Relaxed structures: Sr2CdOsO6

In Sr2CdOsO6, every Cd atom was replaced by Mg, Ca, Zn or Hg. Each began in the structure of Sr2CdOsO6, and the atoms and the lattice relaxed within its symmetry.

Sr2CaOsO6 (Fm-3m), spin-polarized, unstable to distortion according to a learned potential, relaxed in PBEsol (VASP):
{"group": "Fm-3m", "cell": {"a": 8.203}, "sites": [["Ca", "4b", 0, 0, 0.5], ["O", "24e", 0, 0, 0.2328], ["Os", "4a", 0, 0, 0], ["Sr", "8c", 0.25, 0.25, 0.25]]}

Sr2ZnOsO6 (Fm-3m), spin-polarized, unstable to distortion according to a learned potential, relaxed in PBEsol (VASP):
{"group": "Fm-3m", "cell": {"a": 7.906}, "sites": [["O", "24e", 0, 0, 0.2427], ["Os", "4a", 0, 0, 0], ["Sr", "8c", 0.25, 0.25, 0.25], ["Zn", "4b", 0, 0, 0.5]]}

Sr2ZnOsO6 (Fm-3m), held on the lattice of Sr2CdOsO6, spin-polarized, relaxed in PBEsol (VASP):
{"group": "Fm-3m", "cell": {"a": 8.194}, "sites": [["O", "24e", 0, 0, 0.2384], ["Os", "4a", 0, 0, 0], ["Sr", "8c", 0.25, 0.25, 0.25], ["Zn", "4b", 0, 0, 0.5]]}
